Computed properties of TiTaW4 (F-43m)

TiTaW4 was modelled from TiTaCr4 (F-43m) by replacing Cr by W.

Structure relaxed by r2SCAN in the program VASP. Also run on that structure: rev-vdW-DF2 (VASP). Relaxed separately: PBEsol (GPAW) and the machine-learned potential SevenNet-0.

Computing times, on virtual CPUs of a shared Intel Xeon server
Method | k-points | One run
r2SCAN (VASP) | 9×9×9 | not given
PBEsol (GPAW) | 9×9×9 | 1.9 min on 2 CPUs
rev-vdW-DF2 (VASP) | 9×9×9 | not given
LAK (VASP) | 9×9×9 | not given
SevenNet-0 | n/a | under 1 s on 1 CPU
One run is the wall time to compute the 6-atom cell from scratch, at fixed geometry with those k-points, plus any analysis of its bands, orbitals and charges, which differs between methods.

The density of states is a broadened average over interpolated bands, and can be 20% or more from the value at the Fermi level itself.

data_TiTaW4
_symmetry_space_group_name_H-M 'F-43m'
_symmetry_Int_Tables_number 216
_cell_length_a 7.453
_cell_length_b 7.453
_cell_length_c 7.453
_cell_angle_alpha 90
_cell_angle_beta 90
_cell_angle_gamma 90
loop_
_atom_site_label
_atom_site_fract_x
_atom_site_fract_y
_atom_site_fract_z
Ti1 0 0 0
W1 0.125 0.125 0.625
Ta1 0.25 0.25 0.25

Property | r2SCAN | PBEsol | SevenNet-0 | rev-vdW-DF2
Formation energy (eV/atom) | 0.027 | 0.041 | −0.128 | n/a
Volume per atom (Å³) | 17.25 | 16.94 | 17.42 | n/a
Bulk modulus (GPa) | n/a | n/a | 229 | n/a
Density of states at E_F (states/eV per atom) | 0.47 | 0.53 | n/a | 0.54

It has no band gap in r2SCAN, and the states at the Fermi level are mainly W d and Ti d.

At 0 K, SevenNet-0 finds no imaginary vibration in a supercell of 48 atoms. In r2SCAN it is unstable against its elements.